Relaxed structures: Th2SbN2

One point defect at a time was put into strained Th2SbN2: Sb vacancy; Th interstitial. The perfect cell has 25 atoms. Its lattice was held, and the atoms relaxed.

Th2SbN2 (I4/mmm), under -2% of biaxial strain in the (001) plane, relaxed in r2SCAN:
{"group": "I4/mmm", "cell": {"a": 3.93, "c": 14.231}, "sites": [["N", "4d", 0, 0.5, 0.25], ["Sb", "2a", 0, 0, 0], ["Th", "4e", 0, 0, 0.3349]]}

A neutral Sb vacancy in Th2SbN2 (I4/mmm), under -2% of biaxial strain in the (001) plane, 25-atom cell, relaxed in PBEsol:
{"group": "I4/m", "cell": {"a": 8.788, "c": 13.878}, "sites": [["N", "4d", 0, 0.5, 0.25], ["N", "16i", 0.0986, 0.2, 0.2468], ["Sb", "8h", 0.1086, 0.691, 0.5], ["Th", "4e", 0, 0, 0.335], ["Th", "16i", 0.1038, 0.6955, 0.1634]]}

A neutral Sb vacancy in Th2SbN2 (I4/mmm), under -2% of biaxial strain in the (001) plane, 25-atom cell, relaxed in r2SCAN:
{"group": "I4/m", "cell": {"a": 8.788, "c": 14.231}, "sites": [["N", "4d", 0, 0.5, 0.25], ["N", "16i", 0.0986, 0.1998, 0.2472], ["Sb", "8h", 0.1143, 0.6885, 0.5], ["Th", "4e", 0, 0, 0.3342], ["Th", "16i", 0.1036, 0.6957, 0.1644]]}

A neutral Th interstitial in Th2SbN2 (I4/mmm), under -2% of biaxial strain in the (001) plane, 25-atom cell, relaxed in PBEsol:
{"group": "I4", "cell": {"a": 8.788, "c": 13.878}, "sites": [["N", "4b", 0, 0.5, 0.0468], ["N", "8c", 0.095, 0.2016, 0.5471], ["N", "8c", 0.1004, 0.1988, 0.0391], ["Sb", "2a", 0, 0, 0.7484], ["Sb", "8c", 0.1068, 0.7008, 0.2954], ["Th", "2a", 0, 0, 0.1644], ["Th", "2a", 0, 0, 0.4598], ["Th", "2a", 0, 0, 0.9575], ["Th", "8c", 0.1084, 0.6973, 0.6352], ["Th", "8c", 0.1142, 0.671, 0.9523]]}

A neutral Th interstitial in Th2SbN2 (I4/mmm), under -2% of biaxial strain in the (001) plane, 25-atom cell, relaxed in r2SCAN:
{"group": "I4", "cell": {"a": 8.788, "c": 14.231}, "sites": [["N", "4b", 0, 0.5, 0.0454], ["N", "8c", 0.0946, 0.2015, 0.546], ["N", "8c", 0.1018, 0.1999, 0.039], ["Sb", "2a", 0, 0, 0.7555], ["Sb", "8c", 0.1055, 0.7013, 0.2944], ["Th", "2a", 0, 0, 0.1694], ["Th", "2a", 0, 0, 0.4599], ["Th", "2a", 0, 0, 0.9637], ["Th", "8c", 0.1077, 0.6983, 0.6337], ["Th", "8c", 0.1151, 0.6696, 0.9521]]}
